Computed properties of Mg2Sc2Pd3Pt9 (I4/mmm)

Mg2Sc2Pd3Pt9 was derived from MgScPd6 (P4/mmm) by replacing 75% of the Pd by Pt in an ordered pattern.

Method
r2SCAN: meta-GGA DFT (our DFT code), gave the structure
HSE06: hybrid DFT (our DFT code), relaxed for itself
MACE-MPA-0: machine-learned potential, relaxed for itself
HSEsol: hybrid DFT (our DFT code), relaxed for itself

Computing times, on virtual CPUs of a shared AMD EPYC server
Method | k-points | One run
r2SCAN (our DFT code) | 6×6×6 | 97 s on 1 CPU
r2SCAN (VASP) | 6×6×6 | not given
MS1 (VASP) | 6×6×6 | not given
r2SCAN+SOC (our DFT code) | 6×6×6 | 2 min on 4 CPUs
HSE06 (our DFT code) | 6×6×6 | 83 s on 16 CPUs
HSEsol (our DFT code) | 6×6×6 | 89 s on 16 CPUs
MACE-MPA-0 | n/a | under 1 s on 1 CPU
One run is the wall time to compute the 16-atom cell from scratch, at fixed geometry with those k-points, plus any analysis of its bands, orbitals and charges, which differs between methods.

HSE06 tends to make a metal's bands too wide and its moments too large, so a GGA is often nearer to measurement. HSEsol tends to make a metal's bands too wide and its moments too large, so a GGA is often nearer to measurement. HSEsol is HSE06's screened hybrid on PBEsol in place of PBE. The density of states is a broadened average over interpolated bands, and can be 20% or more from the value at the Fermi level itself.

Structure
data_Mg2Sc2Pd3Pt9
_symmetry_space_group_name_H-M 'I4/mmm'
_symmetry_Int_Tables_number 139
_cell_length_a 5.582
_cell_length_b 5.582
_cell_length_c 15.87
_cell_angle_alpha 90
_cell_angle_beta 90
_cell_angle_gamma 90
loop_
_atom_site_label
_atom_site_fract_x
_atom_site_fract_y
_atom_site_fract_z
Mg1 0 0.5 0.25
Sc1 0 0.5 0
Pt1 0 0 0
Pd1 0 0 0.5
Pd2 0 0 0.2508
Pt2 0.2503 0.2503 0.1257

Stability
At 0 K, MACE-MPA-0 finds no imaginary vibration in a supercell of 64 atoms.

Properties
Method | Formation energy (eV/atom) | Volume per atom (Å³) | Bulk modulus (GPa) | Density of states within 0.4 eV of E_F (states/eV per atom)
r2SCAN | −0.833 | 15.45 | n/a | 0.76
HSE06 | −0.912 | 15.40 | n/a | 0.64
MACE-MPA-0 | −0.797 | 15.95 | 161 | n/a
HSEsol | n/a | 15.00 | n/a | 0.63

It has no band gap in r2SCAN. It has none in HSE06 or HSEsol either.